Relaxed structures: Li4NaF5

Shear strain was applied to Li4NaF5 between [001] and [100]. The strain is the decrease of the right angle between them, in hundredths of a radian. Indices refer to the conventional cell of the ordered crystal (I4/mmm). On the cubic axes of the simpler crystal in which Li and Na aren't told apart, [001] is of the type <100> and [100] is of the type <110>. Only the atoms relaxed in the strained cells.

Li4NaF5 (I4/mmm), +1.12% shear strain between [001] and [100], relaxed in PBEsol:
{"group": "C2/m", "cell": {"a": 20.717, "b": 2.984, "c": 2.984, "beta": 97.64}, "sites": [["F", "2a", 0, 0, 0], ["F", "4i", 0.109, 0.5, 0.6128], ["F", "4i", 0.2027, 0, 0.2036], ["Li", "4i", 0.1082, 0, 0.1081], ["Li", "4i", 0.2029, 0.5, 0.7035], ["Na", "2d", 0, 0.5, 0.5]]}

Li4NaF5 (I4/mmm), +2.25% shear strain between [001] and [100], relaxed in PBEsol:
{"group": "C2/m", "cell": {"a": 20.685, "b": 2.984, "c": 2.984, "beta": 97.0}, "sites": [["F", "2a", 0, 0, 0], ["F", "4i", 0.109, 0.5, 0.6166], ["F", "4i", 0.2027, 0, 0.2046], ["Li", "4i", 0.1082, 0, 0.1081], ["Li", "4i", 0.2029, 0.5, 0.704], ["Na", "2d", 0, 0.5, 0.5]]}

Li4NaF5 (I4/mmm), +3.38% shear strain between [001] and [100], relaxed in PBEsol:
{"group": "C2/m", "cell": {"a": 20.653, "b": 2.984, "c": 2.984, "beta": 96.37}, "sites": [["F", "2a", 0, 0, 0], ["F", "4i", 0.109, 0.5, 0.6204], ["F", "4i", 0.2027, 0, 0.2056], ["Li", "4i", 0.1082, 0, 0.108], ["Li", "4i", 0.2029, 0.5, 0.7045], ["Na", "2d", 0, 0.5, 0.5]]}
